Crystal record: DyBiV2O8 (I-4m2)

DyBiV2O8 was derived from GdVO4 (I41/amd) by replacing Gd by Dy, then replacing 50% of the Dy by Bi in an ordered pattern.

Structure relaxed by PBEsol in our DFT code. Also run on that structure: r2SCAN+SOC (VASP).

Computing times, on virtual CPUs of a shared AMD EPYC server
Method | k-points | One run
PBEsol (our DFT code) | 5×5×5 | 70 s on 2 CPUs
r2SCAN (VASP) | 5×5×5 | not given
TASK (VASP) | 5×5×5 | not given
r2SCAN+SOC (VASP) | 5×5×5 | not given
HSE06 (VASP) | 3×3×3 | not given
One run is the wall time to compute the 12-atom cell from scratch, at fixed geometry with those k-points, plus any analysis of its bands, orbitals and charges, which differs between methods.

PBEsol: Without U the 4f levels lie too near the Fermi level. r2SCAN+SOC: Without U the 4f levels lie too near the Fermi level; the spins' axis needn't be the easy one; such a functional's orbital moments tend to be too small, by 30 to 50% in metallic Fe and Co and several times over in CoO; the orbital moments and any gap depend on which of an open shell's states the run finds, which needn't be the lowest. Bulk DyBiV2O8 was computed with parallel spins. At its relaxed geometry under PBEsol, the lower of two antiparallel starts ends within 15 meV per magnetic atom, so the true order is left open.

Property | PBEsol | r2SCAN+SOC
Band gap (eV) | 0.00 | 0.33
Formation energy (eV/atom) | −2.506 | n/a
Spin moment per atom (μB) | 0.42 | 0.41
Volume per atom (Å³) | 13.70 | n/a

It has no band gap in PBEsol. PBEsol+U in the program VASP disagrees on the band gap, giving 2.99 eV. r2SCAN in the program VASP disagrees on the band gap, giving 0.72 eV. The hybrid MN12-SX in the program VASP has no result, as it failed a test of convergence.

The measured band gap is 2.66 eV (Robinson et al., 2019; one of 2 reports; on samples of about this composition whose sites are disordered), while PBEsol gives 0.00 eV.

At 0 K, the machine-learned potential SevenNet-0 finds no imaginary vibration at the zone centre. Its PBEsol energy of mixing from DyVO4 and BiVO4 in the I41/amd structure is +4 meV/atom.

The crystal is tetragonal (I-4m2). Its primitive cell in POSCAR format:
DyBiV2O8
1.0
-3.6045 3.6045 3.1638
3.6045 -3.6045 3.1638
3.6045 3.6045 -3.1638
O V Bi Dy
8 2 1 1
Direct
0.1443 0.3241 0.8202
0.605 0.9192 0.6858
0.0808 0.7665 0.6858
0.6759 0.4961 0.8202
0.5039 0.3241 0.1798
0.2335 0.9192 0.3142
0.0808 0.395 0.3142
0.6759 0.8557 0.1798
0.5 0.5 0
0.25 0.75 0.5
0.75 0.25 0.5
0 0 0